Relaxed structures: Cu2ZnGeTe4

In Cu2ZnGeTe4, one Zn atom in 4 was replaced by Sn or Pt. All runs used one cell of 32 atoms, in which the atoms and the lattice relaxed.

Sn substituting for Zn in Cu2ZnGeTe4 (I-42m), 1 in 4, relaxed in r2SCAN:
{"group": "I-4m2", "cell": {"a": 8.63, "c": 24.072}, "sites": [["Cu", "16j", 0.2443, 0.2478, 0.6273], ["Ge", "4e", 0, 0, 0.2482], ["Ge", "4f", 0, 0.5, 0.503], ["Sn", "2a", 0, 0, 0], ["Te", "8i", 0, 0.2436, 0.567], ["Te", "8i", 0, 0.2474, 0.3141], ["Te", "8i", 0, 0.2507, 0.8167], ["Te", "8i", 0, 0.2721, 0.0729], ["Zn", "2b", 0, 0, 0.5], ["Zn", "2c", 0, 0.5, 0.25], ["Zn", "2d", 0, 0.5, 0.75]]}

Sn substituting for Zn in Cu2ZnGeTe4 (I-42m), 1 in 4, relaxed in PBEsol:
{"group": "I-4m2", "cell": {"a": 8.57, "c": 23.823}, "sites": [["Cu", "16j", 0.2444, 0.2481, 0.6273], ["Ge", "4e", 0, 0, 0.2483], ["Ge", "4f", 0, 0.5, 0.5033], ["Sn", "2a", 0, 0, 0], ["Te", "8i", 0, 0.2424, 0.5677], ["Te", "8i", 0, 0.2492, 0.3148], ["Te", "8i", 0, 0.2519, 0.8172], ["Te", "8i", 0, 0.2722, 0.0737], ["Zn", "2b", 0, 0, 0.5], ["Zn", "2c", 0, 0.5, 0.25], ["Zn", "2d", 0, 0.5, 0.75]]}

Pt substituting for Zn in Cu2ZnGeTe4 (I-42m), 1 in 4, relaxed in r2SCAN:
{"group": "I-4m2", "cell": {"a": 8.51, "c": 23.921}, "sites": [["Cu", "16j", 0.2482, 0.2497, 0.1243], ["Ge", "4e", 0, 0, 0.2504], ["Ge", "4f", 0, 0.5, 0.002], ["Pt", "2a", 0, 0, 0], ["Te", "8i", 0, 0.2442, 0.0651], ["Te", "8i", 0, 0.249, 0.8165], ["Te", "8i", 0, 0.2502, 0.3171], ["Te", "8i", 0, 0.2529, 0.5653], ["Zn", "2b", 0, 0, 0.5], ["Zn", "2c", 0, 0.5, 0.25], ["Zn", "2d", 0, 0.5, 0.75]]}

Pt substituting for Zn in Cu2ZnGeTe4 (I-42m), 1 in 4, relaxed in PBEsol:
{"group": "I-4m2", "cell": {"a": 8.462, "c": 23.669}, "sites": [["Cu", "16j", 0.2488, 0.2495, 0.1244], ["Ge", "4e", 0, 0, 0.2505], ["Ge", "4f", 0, 0.5, 0.0022], ["Pt", "2a", 0, 0, 0], ["Te", "8i", 0, 0.2427, 0.0659], ["Te", "8i", 0, 0.2506, 0.8171], ["Te", "8i", 0, 0.2515, 0.5659], ["Te", "8i", 0, 0.2521, 0.3178], ["Zn", "2b", 0, 0, 0.5], ["Zn", "2c", 0, 0.5, 0.25], ["Zn", "2d", 0, 0.5, 0.75]]}
